Orthorhombic TaRuCo2 from first principles

This crystal was modelled from NbRuCo2 (Pmm2; itself made from NbCo3 by substitution) by replacing Nb by Ta.

Structure relaxed by PBEsol in the program VASP. Also run on that structure: r2SCAN (VASP). Relaxed separately: the machine-learned potential SevenNet-0.

Computing times, on virtual CPUs of a shared server
Method | k-points | One run
PBEsol (VASP) | 9×9×3 | 89 s on 12 CPUs
r2SCAN (VASP) | 9×9×3 | 4.8 min on 8 CPUs
SevenNet-0 | n/a | under 1 s on 1 CPU
One run is the wall time to compute the 12-atom cell from scratch, at fixed geometry with those k-points, plus any analysis of its bands, orbitals and charges, which differs between methods.

The density of states is a broadened average over interpolated bands, and can be 20% or more from the value at the Fermi level itself. The properties listed below are for a state with no moment on Co.

Method | Formation energy (eV/atom) | Volume per atom (Å³) | Bulk modulus (GPa) | Density of states within 0.4 eV of E_F (states/eV per atom)
PBEsol | −0.229 | 12.53 | n/a | 1.07
SevenNet-0 | −0.191 | 13.14 | 219 | n/a
r2SCAN | n/a | n/a | n/a | 0.92

It has no band gap in PBEsol, and the states at the Fermi level are mainly Co d and Ru d.

At 0 K, SevenNet-0 finds no imaginary vibration in a supercell of 48 atoms.

data_TaRuCo2
_symmetry_space_group_name_H-M 'Pmm2'
_symmetry_Int_Tables_number 25
_cell_length_a 3.689
_cell_length_b 3.691
_cell_length_c 11.045
_cell_angle_alpha 90
_cell_angle_beta 90
_cell_angle_gamma 90
loop_
_atom_site_label
_atom_site_fract_x
_atom_site_fract_y
_atom_site_fract_z
Co1 0.5 0.5 0.9972
Co2 0.5 0 0.8294
Co3 0.5 0.5 0.6641
Co4 0 0.5 0.5051
Co5 0.5 0 0.5061
Co6 0 0.5 0.1642
Ta1 0 0 0.9975
Ta2 0 0 0.6634
Ta3 0 0 0.3384
Ru1 0 0.5 0.8306
Ru2 0.5 0.5 0.3405
Ru3 0.5 0 0.1634